Computed properties of La2SiBr2 (R-3m)

This crystal was built from La2SnI2 (R-3m) by replacing I by Br, then replacing Sn by Si.

We optimised the atoms and lattice with plane-wave HSE06+D3 in VASP, keeping the symmetry. We then ran RPA@r2SCAN (VASP) on the result. For comparison we relaxed it with r2SCAN+D3(BJ) (our DFT code).

Computing times, on virtual CPUs of a shared AMD EPYC server
Method | k-points | One run
HSE06+D3 (VASP) | 4×4×4 | not given
r2SCAN+D3(BJ) (our DFT code) | 6×6×6 | 26 s on 1 CPU
r2SCAN+rVV10 (VASP) | 6×6×6 | not given
DD-r2SCANH (our DFT code) | 3×3×3 | 32 s on 1 CPU
RPA@r2SCAN (VASP) | n/a | not given
One run is the wall time to compute the 5-atom cell from scratch, at fixed geometry with those k-points, plus any analysis of its bands, orbitals and charges, which differs between methods. One run of DD-r2SCANH (our DFT code) leaves out the run for its permittivity. Semilocal runs correct the energies, forces and stresses of HSE06+D3 (VASP) for a coarse k-mesh, and a single run's time leaves them out. The RPA's time for a cell covers about twenty starts of its program, on the primitive cell and several k-meshes, which count as one run.

The formation energy's elemental references include the Br2 molecule. The RPA's numerical error is about 5 meV per atom in a crystal with a clear gap and 15 in one without, or at times three times that, so it doesn't resolve smaller differences. HSE06+D3 (VASP): In tests on layered crystals, this functional mostly had a layer's own lattice within 1%, but put the layers 2 to 3% too far apart. The HSE06+D3 k-mesh is coarse, which can put its gap about 0.05 eV off.

The crystal is trigonal (R-3m). Its primitive cell in POSCAR format:
La2SiBr2
1.0
-4.3888 0 0
2.1944 3.8009 0
0 -2.5339 -10.1217
Si Br La
1 2 2
Direct
0 0 0
0.7806 0.5611 0.3417
0.2194 0.4389 0.6583
0.611 0.2219 0.8328
0.389 0.7781 0.1672

Band gap (eV): HSE06+D3 gives 0.73, r2SCAN+D3(BJ) gives 0.55
Formation energy (eV/atom): r2SCAN+D3(BJ) gives −1.752, RPA@r2SCAN gives −1.607
Volume per atom (Å³): HSE06+D3 gives 33.77, r2SCAN+D3(BJ) gives 33.45
Harmonic-mean electron mass (m_e): HSE06+D3 gives 0.380, r2SCAN+D3(BJ) gives 0.409

In HSE06+D3 the valence edge is mainly Si p and La d; the conduction edge is mainly La d. The machine-learned potential PET-OMAD-S+D3(BJ) disagrees on the volume per atom, giving 30.35 Å³. Local-orbital optB88-vdW in the program CP2K disagrees on the band gap, giving 0.28 eV.

At 0 K, rVV10 in our DFT code finds no imaginary vibration at the zone centre, though the machine-learned potential PET-OMAD-S+D3(BJ) finds almost no stiffness against one strain.